Relaxed structures: K

In pure K, a fraction x of the K atoms was replaced by Li. Every composition used one cell of 4 atoms, and the atoms and the lattice relaxed.

K (Im-3m), relaxed in SCAN (GPAW):
{"group": "Im-3m", "cell": {"a": 5.253}, "sites": [["K", "2a", 0, 0, 0]]}

K3Li (Fm-3m), relaxed in LDA (GPAW):
{"group": "Fm-3m", "cell": {"a": 9.292}, "sites": [["K", "4b", 0, 0, 0.5], ["K", "8c", 0.25, 0.25, 0.25], ["Li", "4a", 0, 0, 0]]}

K3Li (Fm-3m), relaxed in SCAN (GPAW):
{"group": "Fm-3m", "cell": {"a": 9.695}, "sites": [["K", "4b", 0, 0, 0.5], ["K", "8c", 0.25, 0.25, 0.25], ["Li", "4a", 0, 0, 0]]}

KLi (Pm-3m), relaxed in PBEsol (VASP):
{"group": "Pm-3m", "cell": {"a": 4.463}, "sites": [["K", "1b", 0.5, 0.5, 0.5], ["Li", "1a", 0, 0, 0]]}

KLi (Pm-3m), relaxed in SCAN (GPAW):
{"group": "Pm-3m", "cell": {"a": 4.511}, "sites": [["K", "1b", 0.5, 0.5, 0.5], ["Li", "1a", 0, 0, 0]]}

KLi3 (Fm-3m), unstable to distortion according to a learned potential, relaxed in SCAN (GPAW):
{"group": "Fm-3m", "cell": {"a": 8.091}, "sites": [["K", "4a", 0, 0, 0], ["Li", "4b", 0, 0, 0.5], ["Li", "8c", 0.25, 0.25, 0.25]]}

Li (Im-3m), relaxed in SCAN (GPAW):
{"group": "Im-3m", "cell": {"a": 3.472}, "sites": [["Li", "2a", 0, 0, 0]]}
